Crystal record: LaPt2Cu2 (P4/mmm)

LaPt2Cu2 was derived from LaPt2Zn2 (P4/mmm) by replacing Zn by Cu.

Method
We optimised the atoms and lattice with plane-wave r2SCAN in our DFT code, keeping the symmetry. For comparison we relaxed it with the hybrid HSE06 (our DFT code).

Computing times, on virtual CPUs of a shared AMD EPYC server
Method | k-points | One run
r2SCAN (our DFT code) | 9×9×7 | 32 s on 1 CPU
MS2 (GPAW) | 9×9×7 | not given
HISS (our DFT code) | 7×7×6 | 33 s on 4 CPUs
HSE06 (our DFT code) | 7×7×6 | 34 s on 4 CPUs
One run is the wall time to compute the 5-atom cell from scratch, at fixed geometry with those k-points, plus any analysis of its bands, orbitals and charges, which differs between methods.

The plasma energy is the unscreened one, from the bands' slopes on the Fermi surface, which was sampled on a fine grid of its own, and not on the k-mesh. It is not the plasmon's energy, which is shifted by transitions between bands. Among metals that have been measured, Drude fits to optical data mostly come within 10% of such values for simple and noble metals. They are up to about 40% lower for transition metals and their compounds, and lower still for strongly correlated ones. The mean over directions is a root mean square. Spin-orbit coupling can matter with Pt: in tests on metals with 5d elements, it lowered the plasma energy by 5% typically and 17% at most. The product ρλ of resistivity and mean free path follows from the Fermi surface alone, which was sampled on a fine grid of its own, and not on the k-mesh. It assumes one mean free path λ for all electrons, and gives neither ρ nor λ by itself. The smaller it is, the less resistivity a thin film's or wire's surfaces add. As a guide to real films it is rough: among metals that have been measured, fits to resistivity against thickness match it for some, and are larger for most, at times tenfold. The mean over directions is a harmonic one, and can be far from the value in any one direction: here the values in the basal plane and along c differ by a factor of up to 1.6. Spin-orbit coupling can matter with Pt: in tests on W and Pt, it raised ρλ by 10 to 25%. HSE06 tends to make a metal's bands too wide and its moments too large, so a GGA is often nearer to measurement.

Structure
data_LaPt2Cu2
_symmetry_space_group_name_H-M 'P4/mmm'
_symmetry_Int_Tables_number 123
_cell_length_a 4.061
_cell_length_b 4.061
_cell_length_c 5.634
_cell_angle_alpha 90
_cell_angle_beta 90
_cell_angle_gamma 90
loop_
_atom_site_label
_atom_site_fract_x
_atom_site_fract_y
_atom_site_fract_z
Cu1 0 0.5 0.5
La1 0 0 0
Pt1 0.5 0.5 0.2335

Stability
At 0 K, r2SCAN finds no imaginary vibration at the zone centre, though the machine-learned potential MACE-MPA-0 finds it unstable, with imaginary vibration in a supercell of 40 atoms (down to 63i cm⁻¹).

Properties
Method | Formation energy (eV/atom) | Volume per atom (Å³) | Drude plasma energy (mean over directions), in eV | Resistivity times mean free path, ρλ (mean over directions), in 10⁻¹⁶ Ω m²
r2SCAN | −0.667 | 18.58 | 4.36 | 17.0
HSE06 | −0.708 | 18.75 | n/a | n/a

It has no band gap in r2SCAN. It has none in HISS or HSE06 either.